Relaxed structures: CoNiBr4

In a sheet of CoNiBr4, every Ni atom was replaced by Cr, Mn, Pd or Pt. Each began in the structure of CoNiBr4, and the atoms and the in-plane lattice relaxed within its symmetry.

A sheet of CoMnBr4, spin-polarized, relaxed in PBEsol (Quantum ESPRESSO):
6
Lattice="6.401 0 0 0 3.6728 0 0 0 15.9103" pbc="T T F"
Br 4.314 0 6.456
Br 1.004 1.836 6.506
Co 0 0 7.955
Mn 3.201 1.836 7.955
Br 5.398 1.836 9.404
Br 2.088 0 9.454

A sheet of CoPdBr4, spin-polarized, relaxed in PBEsol (Quantum ESPRESSO):
6
Lattice="6.4342 0 0 0 3.679 0 0 0 15.9558" pbc="T T F"
Br 4.381 0 6.548
Br 1.04 1.839 6.581
Co 0 0 7.978
Pd 3.217 1.839 7.978
Br 2.053 0 9.408
Br 5.394 1.839 9.374

A sheet of CoPtBr4, spin-polarized, relaxed in PBEsol (Quantum ESPRESSO):
6
Lattice="6.4109 0 0 0 3.7513 0 0 0 15.9627" pbc="T T F"
Br 4.367 0 6.575
Br 1.092 1.876 6.615
Co 0 0 7.981
Pt 3.205 1.876 7.981
Br 5.319 1.876 9.347
Br 2.044 0 9.387

A sheet of CoPdBr4, held on the lattice of CoNiBr4, spin-polarized, relaxed in PBEsol (Quantum ESPRESSO):
6
Lattice="6.299 0 0 0 3.5784 0 0 0 15.8904" pbc="T T F"
Br 4.292 0 6.466
Br 1.015 1.789 6.5
Co 0 0 7.945
Pd 3.15 1.789 7.945
Br 2.007 0 9.425
Br 5.285 1.789 9.391
